Relaxed structures: BaPtP

One point defect at a time was put into BaPtP: P vacancy; O interstitial. The perfect cell has 24 atoms. Its lattice was held, and the atoms relaxed.

BaPtP (P213), relaxed in PBEsol (VASP):
{"group": "P2_13", "cell": {"a": 6.502}, "sites": [["Ba", "4a", 0.1391, 0.1391, 0.1391], ["P", "4a", 0.0835, 0.5835, 0.9165], ["Pt", "4a", 0.1507, 0.3493, 0.6507]]}

A neutral P vacancy in BaPtP (P213), 24-atom cell, relaxed in PBEsol (VASP):
{"group": "R3", "cell": {"a": 9.195, "c": 22.524}, "sites": [["Ba", "3a", 0, 0, 0.4253], ["Ba", "3a", 0, 0, 0.9301], ["Ba", "9b", 0.0083, 0.2567, 0.6881], ["Ba", "9b", 0.0094, 0.2544, 0.1932], ["P", "3a", 0, 0, 0.7888], ["P", "9b", 0.0526, 0.7784, 0.5653], ["P", "9b", 0.0556, 0.6023, 0.7406], ["Pt", "3a", 0, 0, 0.0806], ["Pt", "3a", 0, 0, 0.5723], ["Pt", "9b", 0.0689, 0.7132, 0.977], ["Pt", "9b", 0.1056, 0.7045, 0.4729]]}

A neutral O interstitial in BaPtP (P213), 24-atom cell, relaxed in PBEsol (VASP):
{"group": "R3", "cell": {"a": 9.195, "c": 22.524}, "sites": [["Ba", "3a", 0, 0, 0.0691], ["Ba", "3a", 0, 0, 0.569], ["Ba", "9b", 0.0805, 0.4, 0.981], ["Ba", "9b", 0.0927, 0.4087, 0.4789], ["O", "3a", 0, 0, 0.2864], ["P", "3a", 0, 0, 0.2132], ["P", "3a", 0, 0, 0.7102], ["P", "9b", 0.1036, 0.7117, 0.5982], ["P", "9b", 0.1125, 0.7221, 0.0975], ["Pt", "3a", 0, 0, 0.4283], ["Pt", "3a", 0, 0, 0.925], ["Pt", "9b", 0.0318, 0.7648, 0.6921], ["Pt", "9b", 0.0334, 0.7685, 0.1906]]}
